Relaxed structures: MgWO4

In MgWO4, one W atom in 8 was replaced by Ti, Hf or Bi. All runs used one cell of 48 atoms, in which the atoms and the lattice relaxed.

Ti substituting for W in MgWO4 (P2/c), 1 in 8, spin-polarized, relaxed in r2SCAN:
48
Lattice="4.6506 5.7283 4.9677 -4.5754 5.6528 -4.9511 -4.7789 -5.7149 4.9218" pbc="T T T"
Mg -4.588 4.671 -3.718
O -5.911 3.416 -2.798
O -3.466 4.968 -1.993
W -2.261 3.865 -1.249
O -1.08 4.967 -0.487
O -5.982 2.156 -0.353
O -1.302 2.213 -0.327
O -1.265 7.894 -0.305
O -3.316 3.439 0.295
O -8.214 0.622 0.445
O -3.523 0.662 0.462
O -3.503 6.383 0.467
Mg -4.696 -0.986 1.245
W -7.047 1.746 1.177
W -2.37 1.8 1.211
Mg -4.609 4.752 1.195
W -2.311 7.51 1.198
Mg 0.03 4.733 1.268
O -5.81 0.703 1.967
O -1.157 0.699 1.951
O -1.135 6.394 1.981
O -6.038 -2.267 2.133
O -5.982 3.466 2.053
O -1.341 3.452 2.163
O -3.405 2.22 2.74
O 1.306 2.236 2.753
O 1.352 7.942 2.787
O -3.572 -0.73 2.977
O -3.583 4.947 2.978
O 1.096 5.002 2.957
W -2.348 -1.84 3.676
Mg -4.714 0.941 3.7
Mg -0.042 0.971 3.683
Ti 2.107 3.804 3.742
W -2.335 3.865 3.708
Mg 0.018 6.628 3.676
O -1.174 -0.714 4.424
O 3.563 5.016 4.448
O -1.179 4.986 4.469
O -1.391 2.223 4.596
O -3.368 -2.234 5.297
O -3.391 3.436 5.252
O 1.261 3.496 5.35
O -3.603 0.682 5.414
W -2.435 1.8 6.164
O -1.205 0.717 6.882
O 1.267 2.26 7.753
Mg -0.101 0.987 8.613

Ti substituting for W in MgWO4 (P2/c), 1 in 8, spin-polarized, relaxed in PBEsol:
48
Lattice="4.6317 5.694 4.9596 -4.6035 5.6682 -4.9561 -4.7573 -5.6915 4.9242" pbc="T T T"
Mg -4.624 4.692 -3.751
O -5.936 3.428 -2.808
O -3.503 4.975 -2.002
W -2.302 3.869 -1.255
O -1.106 4.972 -0.502
O -6 2.204 -0.354
O -1.315 2.227 -0.334
O -1.293 7.882 -0.324
O -3.338 3.447 0.294
O -8.218 0.675 0.452
O -3.551 0.692 0.47
O -3.546 6.379 0.467
Mg -4.685 -0.971 1.227
W -7.044 1.8 1.213
W -2.364 1.81 1.205
Mg -4.679 4.723 1.202
W -2.344 7.51 1.189
Mg 0.007 4.722 1.253
O -1.162 0.694 1.943
O -5.814 0.71 1.957
O -6.059 3.478 2.044
O -1.161 6.387 1.967
O -6.038 -2.24 2.123
O -1.357 3.446 2.142
O -3.394 2.23 2.756
O 1.289 2.216 2.773
O 1.324 7.922 2.787
O -3.575 -0.718 2.968
O -3.595 4.954 2.963
O 1.07 4.975 2.969
W -2.358 -1.84 3.677
Mg -4.713 0.95 3.692
Mg -0.049 0.962 3.685
Ti 2.221 3.806 3.726
W -2.363 3.855 3.695
Mg -0.023 6.634 3.676
O -1.179 -0.704 4.418
O -1.171 4.973 4.436
O 3.554 4.965 4.42
O -1.387 2.228 4.598
O -3.396 3.438 5.244
O -3.398 -2.235 5.264
O 1.286 3.477 5.342
O -3.605 0.69 5.425
W -2.418 1.811 6.165
O -1.202 0.714 6.888
O 1.253 2.234 7.746
Mg -0.107 0.958 8.636

Ti substituting for W in MgWO4 (P2/c), 1 in 8, spin-polarized, relaxed in HSE06:
48
Lattice="4.6601 5.7348 4.9567 -4.5701 5.6456 -4.9382 -4.805 -5.7197 4.9243" pbc="T T T"
Mg -4.584 4.648 -3.693
O -5.928 3.405 -2.782
O -3.458 4.953 -1.973
W -2.253 3.853 -1.242
O -1.079 4.953 -0.489
O -6.002 2.142 -0.343
O -1.311 2.21 -0.322
O -1.272 7.898 -0.298
O -3.308 3.435 0.3
O -8.228 0.612 0.462
O -3.524 0.669 0.475
O -3.497 6.393 0.477
W -7.068 1.735 1.175
W -2.377 1.803 1.218
Mg -4.596 4.756 1.193
W -2.305 7.512 1.203
Mg -4.714 -1.001 1.256
Mg 0.035 4.721 1.272
O -1.163 0.707 1.946
O -5.831 0.713 1.971
O -1.134 6.4 1.974
O -6.065 -2.277 2.145
O -5.983 3.467 2.062
O -1.35 3.447 2.171
O -3.405 2.216 2.743
O 1.318 2.248 2.737
O 1.369 7.945 2.777
O -3.585 -0.742 2.988
O -3.58 4.937 2.984
O 1.097 4.994 2.961
W -2.366 -1.847 3.678
Mg -4.732 0.946 3.708
Mg -0.045 0.982 3.676
Ti 2.084 3.798 3.741
W -2.342 3.858 3.709
Mg 0.027 6.63 3.669
O -1.189 -0.731 4.415
O 3.567 5.019 4.445
O -1.193 4.972 4.467
O -1.407 2.22 4.599
O -3.397 3.43 5.25
O -3.376 -2.242 5.293
O 1.257 3.501 5.338
O -3.615 0.688 5.421
W -2.449 1.802 6.161
O -1.221 0.723 6.871
O 1.267 2.267 7.738
Mg -0.112 1 8.599

Hf substituting for W in MgWO4 (P2/c), 1 in 8, spin-polarized, relaxed in r2SCAN:
{"group": "C2", "cell": {"a": 13.668, "b": 11.412, "c": 9.383, "beta": 133.3}, "sites": [["Hf", "2b", 0, 0.0479, 0.5], ["Mg", "4c", 0.0006, 0.2914, 0.7514], ["Mg", "4c", 0.0047, 0.7855, 0.7594], ["Mg", "4c", 0.2452, 0.4596, 0.989], ["Mg", "4c", 0.2482, 0.4598, 0.4977], ["O", "4c", 0.0701, 0.94, 0.2033], ["O", "4c", 0.0731, 0.4366, 0.7007], ["O", "4c", 0.0742, 0.4352, 0.2021], ["O", "4c", 0.08, 0.9294, 0.7277], ["O", "4c", 0.0887, 0.6786, 0.1968], ["O", "4c", 0.093, 0.1801, 0.2], ["O", "4c", 0.0935, 0.6776, 0.7019], ["O", "4c", 0.0973, 0.1828, 0.7081], ["O", "4c", 0.1548, 0.57, 0.0461], ["O", "4c", 0.1564, 0.5717, 0.5489], ["O", "4c", 0.1581, 0.071, 0.0528], ["O", "4c", 0.171, 0.0726, 0.5592], ["O", "4c", 0.1716, 0.814, 0.546], ["O", "4c", 0.1749, 0.8119, 0.054], ["O", "4c", 0.1765, 0.3136, 0.5444], ["O", "4c", 0.1779, 0.3129, 0.0492], ["W", "2a", 0, 0.0361, 0], ["W", "2a", 0, 0.5327, 0], ["W", "2b", 0, 0.5343, 0.5], ["W", "4c", 0.2487, 0.7166, 0.7482], ["W", "4c", 0.2488, 0.7137, 0.2559]]}

Hf substituting for W in MgWO4 (P2/c), 1 in 8, spin-polarized, relaxed in PBEsol:
{"group": "C2", "cell": {"a": 13.651, "b": 11.405, "c": 9.402, "beta": 133.34}, "sites": [["Hf", "2a", 0, 0.7118, 0], ["Mg", "4c", 0.0013, 0.4593, 0.7506], ["Mg", "4c", 0.0039, 0.9613, 0.7511], ["Mg", "4c", 0.2471, 0.291, 0.4963], ["Mg", "4c", 0.2488, 0.2902, 0.0018], ["O", "4c", 0.0728, 0.3134, 0.4442], ["O", "4c", 0.0733, 0.8105, 0.4428], ["O", "4c", 0.0738, 0.3131, 0.9454], ["O", "4c", 0.0791, 0.8202, 0.9335], ["O", "4c", 0.0887, 0.0706, 0.4814], ["O", "4c", 0.0929, 0.5705, 0.4855], ["O", "4c", 0.0931, 0.0726, 0.9854], ["O", "4c", 0.0969, 0.5678, 0.9874], ["O", "4c", 0.1565, 0.1784, 0.7643], ["O", "4c", 0.1569, 0.1783, 0.2638], ["O", "4c", 0.1578, 0.678, 0.7634], ["O", "4c", 0.1723, 0.6785, 0.2836], ["O", "4c", 0.1741, 0.9366, 0.3023], ["O", "4c", 0.1746, 0.9369, 0.7963], ["O", "4c", 0.175, 0.4374, 0.3073], ["O", "4c", 0.1769, 0.4375, 0.8055], ["W", "2a", 0, 0.2155, 0], ["W", "2b", 0, 0.2149, 0.5], ["W", "2b", 0, 0.7135, 0.5], ["W", "4c", 0.2485, 0.034, 0.2492], ["W", "4c", 0.2498, 0.536, 0.2542]]}

Hf substituting for W in MgWO4 (P2/c), 1 in 8, spin-polarized, relaxed in HSE06:
{"group": "C2", "cell": {"a": 13.673, "b": 11.412, "c": 9.403, "beta": 133.32}, "sites": [["Hf", "2a", 0, 0.6985, 0], ["Mg", "4c", 0.0004, 0.4591, 0.7493], ["Mg", "4c", 0.0051, 0.9665, 0.75], ["Mg", "4c", 0.2437, 0.2894, 0.0012], ["Mg", "4c", 0.2484, 0.2889, 0.4989], ["O", "4c", 0.0695, 0.8092, 0.4372], ["O", "4c", 0.0719, 0.3125, 0.9448], ["O", "4c", 0.0737, 0.3142, 0.4462], ["O", "4c", 0.0802, 0.8209, 0.9315], ["O", "4c", 0.0889, 0.0718, 0.4813], ["O", "4c", 0.0935, 0.5698, 0.4875], ["O", "4c", 0.094, 0.0727, 0.9864], ["O", "4c", 0.0979, 0.5669, 0.9878], ["O", "4c", 0.1542, 0.1802, 0.7619], ["O", "4c", 0.156, 0.1781, 0.2626], ["O", "4c", 0.1576, 0.6789, 0.7624], ["O", "4c", 0.1707, 0.6767, 0.2819], ["O", "4c", 0.1721, 0.937, 0.2964], ["O", "4c", 0.1754, 0.9395, 0.7958], ["O", "4c", 0.1778, 0.437, 0.3097], ["O", "4c", 0.1788, 0.4378, 0.8071], ["W", "2a", 0, 0.2148, 0], ["W", "2b", 0, 0.2174, 0.5], ["W", "2b", 0, 0.7139, 0.5], ["W", "4c", 0.2482, 0.0367, 0.7402], ["W", "4c", 0.2492, 0.0341, 0.2496]]}

Bi substituting for W in MgWO4 (P2/c), 1 in 8, spin-polarized, relaxed in r2SCAN:
{"group": "C2", "cell": {"a": 13.646, "b": 11.427, "c": 9.404, "beta": 133.31}, "sites": [["Bi", "2a", 0, 0.7113, 0], ["Mg", "4c", 0.0004, 0.4599, 0.2505], ["Mg", "4c", 0.0027, 0.9615, 0.7532], ["Mg", "4c", 0.246, 0.2884, 0.9983], ["Mg", "4c", 0.248, 0.2904, 0.4967], ["O", "4c", 0.0735, 0.3135, 0.9453], ["O", "4c", 0.0738, 0.8116, 0.4446], ["O", "4c", 0.0745, 0.3145, 0.4466], ["O", "4c", 0.0846, 0.8239, 0.9411], ["O", "4c", 0.0903, 0.0705, 0.4807], ["O", "4c", 0.0937, 0.5705, 0.4867], ["O", "4c", 0.0942, 0.0731, 0.9861], ["O", "4c", 0.0996, 0.5676, 0.9893], ["O", "4c", 0.1535, 0.1779, 0.7613], ["O", "4c", 0.1561, 0.1784, 0.2634], ["O", "4c", 0.1575, 0.6793, 0.7634], ["O", "4c", 0.1713, 0.6764, 0.2855], ["O", "4c", 0.1737, 0.936, 0.2999], ["O", "4c", 0.1739, 0.4386, 0.8028], ["O", "4c", 0.1745, 0.9363, 0.7988], ["O", "4c", 0.1764, 0.4352, 0.307], ["W", "2a", 0, 0.2161, 0], ["W", "2b", 0, 0.218, 0.5], ["W", "2b", 0, 0.7149, 0.5], ["W", "4c", 0.2459, 0.033, 0.7406], ["W", "4c", 0.2493, 0.0334, 0.249]]}

Bi substituting for W in MgWO4 (P2/c), 1 in 8, spin-polarized, relaxed in PBEsol:
{"group": "C2", "cell": {"a": 13.641, "b": 11.422, "c": 9.421, "beta": 133.3}, "sites": [["Bi", "2a", 0, 0.7135, 0], ["Mg", "4c", 0.0006, 0.4603, 0.2504], ["Mg", "4c", 0.0025, 0.9613, 0.7532], ["Mg", "4c", 0.2464, 0.2879, 0.9982], ["Mg", "4c", 0.2478, 0.2904, 0.4962], ["O", "4c", 0.0731, 0.3135, 0.9445], ["O", "4c", 0.074, 0.8117, 0.4451], ["O", "4c", 0.074, 0.3142, 0.4458], ["O", "4c", 0.085, 0.8246, 0.9413], ["O", "4c", 0.0899, 0.0707, 0.4809], ["O", "4c", 0.0934, 0.5709, 0.4864], ["O", "4c", 0.0939, 0.0736, 0.9862], ["O", "4c", 0.0997, 0.568, 0.9898], ["O", "4c", 0.154, 0.1772, 0.7615], ["O", "4c", 0.1564, 0.178, 0.2633], ["O", "4c", 0.1578, 0.6788, 0.7634], ["O", "4c", 0.1723, 0.6758, 0.2867], ["O", "4c", 0.1738, 0.4388, 0.8028], ["O", "4c", 0.1745, 0.9361, 0.3016], ["O", "4c", 0.1749, 0.9359, 0.7997], ["O", "4c", 0.1766, 0.435, 0.3074], ["W", "2a", 0, 0.2156, 0], ["W", "2b", 0, 0.217, 0.5], ["W", "2b", 0, 0.7144, 0.5], ["W", "4c", 0.2462, 0.0333, 0.7414], ["W", "4c", 0.2492, 0.0339, 0.2489]]}

Bi substituting for W in MgWO4 (P2/c), 1 in 8, spin-polarized, relaxed in HSE06:
{"group": "C2", "cell": {"a": 13.611, "b": 11.436, "c": 9.404, "beta": 133.2}, "sites": [["Bi", "2a", 0, 0.7069, 0], ["Mg", "4c", 0.0005, 0.4604, 0.2513], ["Mg", "4c", 0.0014, 0.963, 0.7532], ["Mg", "4c", 0.2462, 0.2883, 0.9979], ["Mg", "4c", 0.2487, 0.2895, 0.4974], ["O", "4c", 0.0731, 0.3126, 0.9452], ["O", "4c", 0.0734, 0.8111, 0.4449], ["O", "4c", 0.074, 0.3135, 0.4464], ["O", "4c", 0.0801, 0.8223, 0.937], ["O", "4c", 0.0906, 0.0706, 0.4819], ["O", "4c", 0.094, 0.5709, 0.4876], ["O", "4c", 0.0947, 0.0732, 0.9874], ["O", "4c", 0.1002, 0.5674, 0.9902], ["O", "4c", 0.1533, 0.178, 0.7601], ["O", "4c", 0.1555, 0.1786, 0.2622], ["O", "4c", 0.1566, 0.6792, 0.7626], ["O", "4c", 0.1702, 0.6763, 0.2828], ["O", "4c", 0.1741, 0.9373, 0.799], ["O", "4c", 0.1745, 0.4392, 0.8028], ["O", "4c", 0.1752, 0.9375, 0.3008], ["O", "4c", 0.1774, 0.4364, 0.307], ["W", "2a", 0, 0.2156, 0], ["W", "2b", 0, 0.2176, 0.5], ["W", "2b", 0, 0.7149, 0.5], ["W", "4c", 0.2447, 0.033, 0.74], ["W", "4c", 0.2498, 0.5346, 0.7507]]}
